Relaxed structures: Mg2Zn3O5

Shear strain was applied to Mg2Zn3O5 between [010] and [100]. The strain is the decrease of the right angle between them, in hundredths of a radian. Indices refer to the conventional cell of the ordered crystal (C2/m). On the cubic axes of the simpler crystal in which Mg and Zn aren't told apart, [010] is of the type <100> and [100] is of the type <210>. Only the atoms relaxed in the strained cells.

Mg2Zn3O5 (C2/m), +1.5% shear strain between [010] and [100], relaxed in PBE (VASP):
{"group": "P-1", "cell": {"a": 4.296, "b": 5.235, "c": 5.281, "alpha": 80.56, "beta": 66.0, "gamma": 66.64}, "sites": [["Mg", "2i", 0.0995, 0.603, 0.1981], ["O", "1a", 0, 0, 0], ["O", "2i", 0.1923, 0.2087, 0.4059], ["O", "2i", 0.3953, 0.4015, 0.8076], ["Zn", "1d", 0.5, 0, 0], ["Zn", "2i", 0.3028, 0.8, 0.5951]]}

Mg2Zn3O5 (C2/m), +3% shear strain between [010] and [100], relaxed in PBE (VASP):
{"group": "P-1", "cell": {"a": 4.297, "b": 5.206, "c": 5.281, "alpha": 80.84, "beta": 66.0, "gamma": 67.36}, "sites": [["Mg", "2i", 0.0996, 0.603, 0.1981], ["O", "1a", 0, 0, 0], ["O", "2i", 0.1919, 0.2087, 0.4059], ["O", "2i", 0.3953, 0.4015, 0.8076], ["Zn", "1d", 0.5, 0, 0], ["Zn", "2i", 0.3032, 0.8001, 0.595]]}

Mg2Zn3O5 (C2/m), +4.5% shear strain between [010] and [100], relaxed in PBE (VASP):
{"group": "P-1", "cell": {"a": 4.297, "b": 5.177, "c": 5.281, "alpha": 81.11, "beta": 66.0, "gamma": 68.08}, "sites": [["Mg", "2i", 0.0997, 0.603, 0.1982], ["O", "1a", 0, 0, 0], ["O", "2i", 0.1915, 0.2087, 0.4058], ["O", "2i", 0.3952, 0.4015, 0.8075], ["Zn", "1d", 0.5, 0, 0], ["Zn", "2i", 0.3035, 0.8001, 0.5951]]}
